Relaxed structures: InGa2AlO6

In InGa2AlO6 at 3 GPa, every In atom was replaced by Sc or Lu. Each began in the structure of InGa2AlO6, and the atoms and the lattice relaxed at 3 GPa within its symmetry.

ScGa2AlO6 (Cm), at 3 GPa, relaxed in PBE (VASP):
{"group": "Cm", "cell": {"a": 11.027, "b": 3.026, "c": 6.502, "beta": 105.76}, "sites": [["Al", "2a", 0.1293, 0, 0.8233], ["Ga", "2a", 0.1504, 0.5, 0.3492], ["Ga", "2a", 0.3529, 0, 0.6753], ["O", "2a", 0.032, 0.5, 0.7913], ["O", "2a", 0.1526, 0, 0.5423], ["O", "2a", 0.2029, 0, 0.1253], ["O", "2a", 0.2944, 0.5, 0.8456], ["O", "2a", 0.3396, 0.5, 0.4744], ["O", "2a", 0.4824, 0, 0.2035], ["Sc", "2a", 0.3635, 0.5, 0.1699]]}

LuGa2AlO6 (Cm), at 3 GPa, relaxed in PBE (VASP):
{"group": "Cm", "cell": {"a": 10.979, "b": 3.311, "c": 6.793, "beta": 107.77}, "sites": [["Al", "2a", 0.0737, 0, 0.8255], ["Ga", "2a", 0.1272, 0.5, 0.4589], ["Ga", "2a", 0.3522, 0, 0.6579], ["Lu", "2a", 0.3454, 0.5, 0.1445], ["O", "2a", 0.0329, 0.5, 0.7075], ["O", "2a", 0.1703, 0, 0.6109], ["O", "2a", 0.2103, 0, 0.0397], ["O", "2a", 0.3027, 0.5, 0.4488], ["O", "2a", 0.405, 0.5, 0.8549], ["O", "2a", 0.4804, 0, 0.2514]]}
